Relaxed structures: Ru2CoNi

In Ru2CoNi, a fraction x of the Ru atoms was replaced by Fe. Every composition used one cell of 8 atoms with 4 of these sites, and the atoms and the lattice relaxed.

Ru2CoNi (Pmmm), spin-polarized, relaxed in PBEsol:
{"group": "Pmmm", "cell": {"a": 2.568, "b": 3.608, "c": 5.124}, "sites": [["Co", "1f", 0.5, 0.5, 0], ["Ni", "1h", 0.5, 0.5, 0.5], ["Ru", "2q", 0, 0, 0.2481]]}

Ru2CoNi (Pmmm), spin-polarized, relaxed in r2SCAN (doubtful):
{"group": "Pmmm", "cell": {"a": 2.592, "b": 3.605, "c": 5.199}, "sites": [["Co", "1f", 0.5, 0.5, 0], ["Ni", "1h", 0.5, 0.5, 0.5], ["Ru", "2q", 0, 0, 0.2504]]}

FeRu3Co2Ni2 (Fmm2), spin-polarized, relaxed in r2SCAN (doubtful):
{"group": "Fmm2", "cell": {"a": 5.202, "b": 7.127, "c": 10.453}, "sites": [["Co", "8b", 0.25, 0.25, 0.499], ["Fe", "4a", 0, 0, 0.6251], ["Ni", "8b", 0.25, 0.25, 0.2491], ["Ru", "4a", 0, 0, 0.1248], ["Ru", "4a", 0, 0, 0.3741], ["Ru", "4a", 0, 0, 0.8798]]}
